Relaxed structures: Ti2Ta3C5

In Ti2Ta3C5, every Ti atom was replaced by Al, V, Nb or Hf. Each began in the structure of Ti2Ta3C5, and the atoms and the lattice relaxed within its symmetry.

Al2Ta3C5 (C2/m), relaxed in PBE (GPAW):
{"group": "C2/m", "cell": {"a": 9.867, "b": 4.398, "c": 6.98, "beta": 134.96}, "sites": [["Al", "4i", 0.1991, 0, 0.5946], ["C", "2b", 0, 0.5, 0], ["C", "4i", 0.0996, 0, 0.7947], ["C", "4i", 0.2013, 0.5, 0.5988], ["Ta", "2a", 0, 0, 0], ["Ta", "4i", 0.0974, 0.5, 0.7975]]}

V2Ta3C5 (C2/m), relaxed in PBE (GPAW):
{"group": "C2/m", "cell": {"a": 9.769, "b": 4.387, "c": 6.906, "beta": 134.83}, "sites": [["C", "2b", 0, 0.5, 0], ["C", "4i", 0.0968, 0, 0.7916], ["C", "4i", 0.201, 0.5, 0.5954], ["Ta", "2a", 0, 0, 0], ["Ta", "4i", 0.0972, 0.5, 0.7975], ["V", "4i", 0.1942, 0, 0.5923]]}

Hf2Ta3C5 (C2/m), relaxed in r2SCAN (VASP):
{"group": "C2/m", "cell": {"a": 10.115, "b": 4.529, "c": 7.15, "beta": 134.96}, "sites": [["C", "2b", 0, 0.5, 0], ["C", "4i", 0.0963, 0, 0.396], ["C", "4i", 0.2029, 0.5, 0.806], ["Hf", "4i", 0.1, 0.5, 0.4017], ["Ta", "2a", 0, 0, 0], ["Ta", "4i", 0.2024, 0, 0.8018]]}

Hf2Ta3C5 (C2/m), held on the lattice of Ti2Ta3C5, relaxed in r2SCAN (VASP):
{"group": "C2/m", "cell": {"a": 9.871, "b": 4.424, "c": 6.979, "beta": 134.97}, "sites": [["C", "2b", 0, 0.5, 0], ["C", "4i", 0.0966, 0, 0.7967], ["C", "4i", 0.2026, 0.5, 0.5997], ["Hf", "4i", 0.1, 0.5, 0.7985], ["Ta", "2a", 0, 0, 0], ["Ta", "4i", 0.2021, 0, 0.6033]]}

Hf2Ta3C5 (C2/m), held on the lattice of Ti2Ta3C5, relaxed in PBE (GPAW):
{"group": "C2/m", "cell": {"a": 9.89, "b": 4.433, "c": 6.993, "beta": 134.98}, "sites": [["C", "2b", 0, 0.5, 0], ["C", "4i", 0.0961, 0, 0.7958], ["C", "4i", 0.2035, 0.5, 0.6003], ["Hf", "4i", 0.1, 0.5, 0.7985], ["Ta", "2a", 0, 0, 0], ["Ta", "4i", 0.2019, 0, 0.6031]]}
